Relaxed structures: CoNiSi4

Superlattices of CoNiSi4 and CoNiGe4 were built with (0001) interfaces. Each has n planes of Si and then n of Ge, and n was varied. Indices refer to the conventional cell of the ordered crystal (R-3m). On the cubic axes of the simpler crystal in which Co and Ni aren't told apart, (0001) is of the type {111}. Each stands free: its atoms and lattice relaxed, so the two kinds of layer share one in-plane lattice. The two pure crystals are given unstrained, in the same structure.

CoNiSi2Ge2 (R-3m), 2 + 2 superlattice, relaxed in PBEsol (VASP):
{"group": "R-3m", "cell": {"a": 3.864, "c": 19.089}, "sites": [["Co", "3b", 0, 0, 0.5], ["Ge", "6c", 0, 0, 0.3784], ["Ni", "3a", 0, 0, 0], ["Si", "6c", 0, 0, 0.1293]]}

CoNiSi2Ge2 (R3m), 4 + 4 superlattice, relaxed in PBEsol (VASP):
{"group": "R3m", "cell": {"a": 3.858, "c": 38.342}, "sites": [["Co", "3a", 0, 0, 0.2526], ["Co", "3a", 0, 0, 0.7476], ["Ge", "3a", 0, 0, 0.1887], ["Ge", "3a", 0, 0, 0.5631], ["Ge", "3a", 0, 0, 0.8085], ["Ge", "3a", 0, 0, 0.94], ["Ni", "3a", 0, 0, 0.0023], ["Ni", "3a", 0, 0, 0.4976], ["Si", "3a", 0, 0, 0.0631], ["Si", "3a", 0, 0, 0.314], ["Si", "3a", 0, 0, 0.4337], ["Si", "3a", 0, 0, 0.6887]]}
